Relaxed structures: In3Al2PAs4

In In3Al2PAs4, a fraction x of the Al atoms was replaced by Ga. Every composition used one cell of 20 atoms with 4 of these sites, and the atoms and the lattice relaxed.

In3Al2PAs4 (Imm2), relaxed in HSE06 (VASP):
{"group": "Imm2", "cell": {"a": 4.15, "b": 4.161, "c": 29.492}, "sites": [["Al", "2b", 0, 0.5, 0.7489], ["Al", "2b", 0, 0.5, 0.9485], ["As", "2a", 0, 0, 0.4026], ["As", "2a", 0, 0, 0.602], ["As", "2a", 0, 0, 0.7945], ["As", "2a", 0, 0, 0.9942], ["In", "2b", 0, 0.5, 0.1557], ["In", "2b", 0, 0.5, 0.3486], ["In", "2b", 0, 0.5, 0.5485], ["P", "2a", 0, 0, 0.2065]]}

In3Al2PAs4 (Imm2), relaxed in PBEsol (VASP):
{"group": "Imm2", "cell": {"a": 4.15, "b": 4.16, "c": 29.386}, "sites": [["Al", "2a", 0, 0, 0.7488], ["Al", "2a", 0, 0, 0.9485], ["As", "2b", 0, 0.5, 0.4025], ["As", "2b", 0, 0.5, 0.6021], ["As", "2b", 0, 0.5, 0.7943], ["As", "2b", 0, 0.5, 0.9943], ["In", "2a", 0, 0, 0.1559], ["In", "2a", 0, 0, 0.3484], ["In", "2a", 0, 0, 0.5486], ["P", "2b", 0, 0.5, 0.2065]]}

In6Al3GaP2As8 (C2), relaxed in PBEsol (VASP):
{"group": "C2", "cell": {"a": 5.873, "b": 29.416, "c": 5.873, "beta": 90.15}, "sites": [["Al", "2a", 0, 0.0012, 0], ["Al", "2b", 0, 0.3015, 0.5], ["Al", "2b", 0, 0.5013, 0.5], ["As", "4c", 0.2498, 0.1478, 0.7498], ["As", "4c", 0.2499, 0.7555, 0.7501], ["As", "4c", 0.2499, 0.4557, 0.2502], ["As", "4c", 0.2499, 0.8476, 0.2499], ["Ga", "2a", 0, 0.8015, 0], ["In", "2a", 0, 0.2013, 0], ["In", "2a", 0, 0.4016, 0], ["In", "2a", 0, 0.5942, 0], ["In", "2b", 0, 0.0941, 0.5], ["In", "2b", 0, 0.7013, 0.5], ["In", "2b", 0, 0.9016, 0.5], ["P", "4c", 0.25, 0.5435, 0.7501]]}

In6Al3GaP2As8 (C2), relaxed in r2SCAN (VASP):
{"group": "C2", "cell": {"a": 5.881, "b": 29.527, "c": 5.881, "beta": 90.16}, "sites": [["Al", "2a", 0, 0.0011, 0], ["Al", "2a", 0, 0.8015, 0], ["Al", "2b", 0, 0.5011, 0.5], ["As", "4c", 0.2495, 0.8475, 0.2495], ["As", "4c", 0.2497, 0.7557, 0.7503], ["As", "4c", 0.2499, 0.6479, 0.2499], ["As", "4c", 0.25, 0.9557, 0.7501], ["Ga", "2b", 0, 0.3016, 0.5], ["In", "2a", 0, 0.2014, 0], ["In", "2a", 0, 0.4016, 0], ["In", "2a", 0, 0.5942, 0], ["In", "2b", 0, 0.0942, 0.5], ["In", "2b", 0, 0.7014, 0.5], ["In", "2b", 0, 0.9016, 0.5], ["P", "4c", 0.25, 0.0433, 0.25]]}

In3AlGaPAs4 (C2), relaxed in PBEsol (VASP):
{"group": "C2", "cell": {"a": 5.868, "b": 29.457, "c": 5.868, "beta": 90.14}, "sites": [["Al", "2a", 0, 0.8015, 0], ["Al", "2b", 0, 0.5015, 0.5], ["As", "4c", 0.2496, 0.6479, 0.25], ["As", "4c", 0.2498, 0.2555, 0.25], ["As", "4c", 0.2498, 0.3476, 0.7497], ["As", "4c", 0.2498, 0.4555, 0.2501], ["Ga", "2a", 0, 0.001, 0], ["Ga", "2b", 0, 0.3015, 0.5], ["In", "2a", 0, 0.2013, 0], ["In", "2a", 0, 0.4015, 0], ["In", "2a", 0, 0.5942, 0], ["In", "2b", 0, 0.0943, 0.5], ["In", "2b", 0, 0.7014, 0.5], ["In", "2b", 0, 0.9015, 0.5], ["P", "4c", 0.2494, 0.0437, 0.2496]]}

In3AlGaPAs4 (C2), relaxed in r2SCAN (VASP):
{"group": "C2", "cell": {"a": 5.878, "b": 29.563, "c": 5.877, "beta": 90.14}, "sites": [["Al", "2a", 0, 0.0013, 0], ["Al", "2b", 0, 0.3015, 0.5], ["As", "4c", 0.2493, 0.9555, 0.7506], ["As", "4c", 0.2496, 0.3474, 0.7496], ["As", "4c", 0.2497, 0.2557, 0.2504], ["As", "4c", 0.2498, 0.148, 0.75], ["Ga", "2a", 0, 0.8016, 0], ["Ga", "2b", 0, 0.5008, 0.5], ["In", "2a", 0, 0.2015, 0], ["In", "2a", 0, 0.4014, 0], ["In", "2a", 0, 0.5943, 0], ["In", "2b", 0, 0.0943, 0.5], ["In", "2b", 0, 0.7014, 0.5], ["In", "2b", 0, 0.9014, 0.5], ["P", "4c", 0.2499, 0.0436, 0.2498]]}

In6AlGa3P2As8 (C2), relaxed in PBEsol (VASP):
{"group": "C2", "cell": {"a": 5.864, "b": 29.491, "c": 5.864, "beta": 90.14}, "sites": [["Al", "2a", 0, 0.8014, 0], ["As", "4c", 0.2498, 0.6479, 0.2498], ["As", "4c", 0.2499, 0.9554, 0.7502], ["As", "4c", 0.2499, 0.2555, 0.2501], ["As", "4c", 0.2499, 0.3475, 0.7499], ["Ga", "2a", 0, 0.0013, 0], ["Ga", "2b", 0, 0.3014, 0.5], ["Ga", "2b", 0, 0.5012, 0.5], ["In", "2a", 0, 0.2013, 0], ["In", "2a", 0, 0.4014, 0], ["In", "2a", 0, 0.5942, 0], ["In", "2b", 0, 0.0943, 0.5], ["In", "2b", 0, 0.7013, 0.5], ["In", "2b", 0, 0.9014, 0.5], ["P", "4c", 0.25, 0.044, 0.2501]]}

In6AlGa3P2As8 (C2), relaxed in r2SCAN (VASP):
{"group": "C2", "cell": {"a": 5.876, "b": 29.592, "c": 5.876, "beta": 90.13}, "sites": [["Al", "2b", 0, 0.3014, 0.5], ["As", "4c", 0.2495, 0.3474, 0.7496], ["As", "4c", 0.2497, 0.2557, 0.2503], ["As", "4c", 0.2499, 0.1481, 0.7499], ["As", "4c", 0.2499, 0.4552, 0.2501], ["Ga", "2a", 0, 0.0011, 0], ["Ga", "2a", 0, 0.8015, 0], ["Ga", "2b", 0, 0.5011, 0.5], ["In", "2a", 0, 0.2015, 0], ["In", "2a", 0, 0.4013, 0], ["In", "2a", 0, 0.5944, 0], ["In", "2b", 0, 0.0944, 0.5], ["In", "2b", 0, 0.7015, 0.5], ["In", "2b", 0, 0.9013, 0.5], ["P", "4c", 0.25, 0.5439, 0.75]]}

In3Ga2PAs4 (Imm2), relaxed in HSE06 (VASP):
{"group": "Imm2", "cell": {"a": 4.149, "b": 4.159, "c": 29.643}, "sites": [["As", "2b", 0, 0.5, 0.4024], ["As", "2b", 0, 0.5, 0.602], ["As", "2b", 0, 0.5, 0.7949], ["As", "2b", 0, 0.5, 0.9948], ["Ga", "2a", 0, 0, 0.7489], ["Ga", "2a", 0, 0, 0.9486], ["In", "2a", 0, 0, 0.1554], ["In", "2a", 0, 0, 0.3486], ["In", "2a", 0, 0, 0.5487], ["P", "2b", 0, 0.5, 0.2058]]}

In3Ga2PAs4 (Imm2), relaxed in PBEsol (VASP):
{"group": "Imm2", "cell": {"a": 4.139, "b": 4.152, "c": 29.531}, "sites": [["As", "2a", 0, 0, 0.4024], ["As", "2a", 0, 0, 0.6021], ["As", "2a", 0, 0, 0.7946], ["As", "2a", 0, 0, 0.9946], ["Ga", "2b", 0, 0.5, 0.7488], ["Ga", "2b", 0, 0.5, 0.9486], ["In", "2b", 0, 0.5, 0.1558], ["In", "2b", 0, 0.5, 0.3486], ["In", "2b", 0, 0.5, 0.5487], ["P", "2a", 0, 0, 0.206]]}

In3Ga2PAs4 (Imm2), relaxed in r2SCAN (VASP):
{"group": "Imm2", "cell": {"a": 4.148, "b": 4.157, "c": 29.603}, "sites": [["As", "2b", 0, 0.5, 0.4025], ["As", "2b", 0, 0.5, 0.602], ["As", "2b", 0, 0.5, 0.7947], ["As", "2b", 0, 0.5, 0.9945], ["Ga", "2a", 0, 0, 0.7489], ["Ga", "2a", 0, 0, 0.9485], ["In", "2a", 0, 0, 0.1556], ["In", "2a", 0, 0, 0.3486], ["In", "2a", 0, 0, 0.5486], ["P", "2b", 0, 0.5, 0.2061]]}
